Relaxed structures: Co2Pt5NiSi8

A uniaxial stress strained Co2Pt5NiSi8 along [100]. Positive strain is tensile. Indices refer to the conventional cell of the ordered crystal (Cm). The atoms and the rest of the lattice relaxed, so that the only stress is the imposed one.

Co2Pt5NiSi8 (Cm), relaxed in r2SCAN (VASP):
{"group": "Cm", "cell": {"a": 11.799, "b": 6.937, "c": 5.37, "beta": 90.0}, "sites": [["Co", "2a", 0.0235, 0.5, 0.9956], ["Co", "2a", 0.4738, 0, 0.4945], ["Ni", "2a", 0.0252, 0, 0.0024], ["Pt", "2a", 0.478, 0.5, 0.5024], ["Pt", "4b", 0.2165, 0.2468, 0.9981], ["Pt", "4b", 0.2812, 0.2524, 0.4974], ["Si", "2a", 0.1504, 0.5, 0.3192], ["Si", "2a", 0.1643, 0, 0.3185], ["Si", "2a", 0.3418, 0.5, 0.8401], ["Si", "2a", 0.3463, 0, 0.8148], ["Si", "4b", 0.0766, 0.2682, 0.6845], ["Si", "4b", 0.4241, 0.2405, 0.1763]]}

Co2Pt5NiSi8 (Cm), -1% uniaxial strain along [100], relaxed in PBEsol (VASP):
{"group": "Cm", "cell": {"a": 11.623, "b": 6.959, "c": 5.356, "beta": 90.0}, "sites": [["Co", "2a", 0.0251, 0.5, 0.0071], ["Co", "2a", 0.472, 0, 0.5086], ["Ni", "2a", 0.0266, 0, 0.0004], ["Pt", "2a", 0.4765, 0.5, 0.5002], ["Pt", "4b", 0.216, 0.2466, 0.9997], ["Pt", "4b", 0.2816, 0.2528, 0.5004], ["Si", "2a", 0.1515, 0.5, 0.6806], ["Si", "2a", 0.1655, 0, 0.6801], ["Si", "2a", 0.3405, 0.5, 0.1589], ["Si", "2a", 0.3452, 0, 0.1846], ["Si", "4b", 0.0747, 0.2683, 0.3159], ["Si", "4b", 0.4262, 0.24, 0.8238]]}

Co2Pt5NiSi8 (Cm), +1% uniaxial strain along [100], relaxed in PBEsol (VASP):
{"group": "Cm", "cell": {"a": 11.858, "b": 6.88, "c": 5.348, "beta": 90.03}, "sites": [["Co", "2a", 0.0244, 0.5, 0.0065], ["Co", "2a", 0.473, 0, 0.5081], ["Ni", "2a", 0.0259, 0, 0.0004], ["Pt", "2a", 0.4771, 0.5, 0.4999], ["Pt", "4b", 0.2163, 0.2456, 0.0008], ["Pt", "4b", 0.2814, 0.2537, 0.5015], ["Si", "2a", 0.1503, 0.5, 0.6822], ["Si", "2a", 0.1638, 0, 0.6798], ["Si", "2a", 0.3417, 0.5, 0.1596], ["Si", "2a", 0.3467, 0, 0.1866], ["Si", "4b", 0.076, 0.2681, 0.3138], ["Si", "4b", 0.4247, 0.2399, 0.8223]]}

Co2Pt5NiSi8 (Cm), +2% uniaxial strain along [100], relaxed in PBEsol (VASP):
{"group": "Cm", "cell": {"a": 11.976, "b": 6.841, "c": 5.344, "beta": 90.03}, "sites": [["Co", "2a", 0.0265, 0.5, 0.4921], ["Co", "2a", 0.4759, 0, 0.9939], ["Ni", "2a", 0.4744, 0.5, 0.9996], ["Pt", "2a", 0.0225, 0, 0.5002], ["Pt", "4b", 0.2186, 0.2458, 0.4981], ["Pt", "4b", 0.2835, 0.2549, 0.9987], ["Si", "2a", 0.1526, 0.5, 0.8124], ["Si", "2a", 0.1577, 0, 0.8399], ["Si", "2a", 0.3369, 0.5, 0.3205], ["Si", "2a", 0.3503, 0, 0.3171], ["Si", "4b", 0.0761, 0.2601, 0.1781], ["Si", "4b", 0.4234, 0.232, 0.6873]]}

Co2Pt5NiSi8 (Cm), +2% uniaxial strain along [100], relaxed in r2SCAN (VASP):
{"group": "Cm", "cell": {"a": 12.035, "b": 6.867, "c": 5.358, "beta": 90.01}, "sites": [["Co", "2a", 0.0252, 0.5, 0.4948], ["Co", "2a", 0.4773, 0, 0.9962], ["Ni", "2a", 0.4755, 0.5, 0.0022], ["Pt", "2a", 0.0213, 0, 0.5024], ["Pt", "4b", 0.2189, 0.2468, 0.4965], ["Pt", "4b", 0.2832, 0.2539, 0.9973], ["Si", "2a", 0.1524, 0.5, 0.8129], ["Si", "2a", 0.1571, 0, 0.8389], ["Si", "2a", 0.337, 0.5, 0.3185], ["Si", "2a", 0.3507, 0, 0.3177], ["Si", "4b", 0.0773, 0.2595, 0.1776], ["Si", "4b", 0.4223, 0.2319, 0.6867]]}

Co2Pt5NiSi8 (Cm), +2% uniaxial strain along [100], other dimensions held, relaxed in PBEsol (VASP):
{"group": "Cm", "cell": {"a": 11.976, "b": 6.919, "c": 5.352, "beta": 90.01}, "sites": [["Co", "2a", 0.0237, 0.5, 0.0054], ["Co", "2a", 0.4739, 0, 0.507], ["Ni", "2a", 0.0254, 0, 0.9998], ["Pt", "2a", 0.4777, 0.5, 0.4994], ["Pt", "4b", 0.2166, 0.246, 0.0019], ["Pt", "4b", 0.2814, 0.2534, 0.5026], ["Si", "2a", 0.1504, 0.5, 0.6826], ["Si", "2a", 0.1637, 0, 0.681], ["Si", "2a", 0.3417, 0.5, 0.1612], ["Si", "2a", 0.3466, 0, 0.1874], ["Si", "4b", 0.076, 0.2679, 0.3125], ["Si", "4b", 0.4245, 0.24, 0.8212]]}
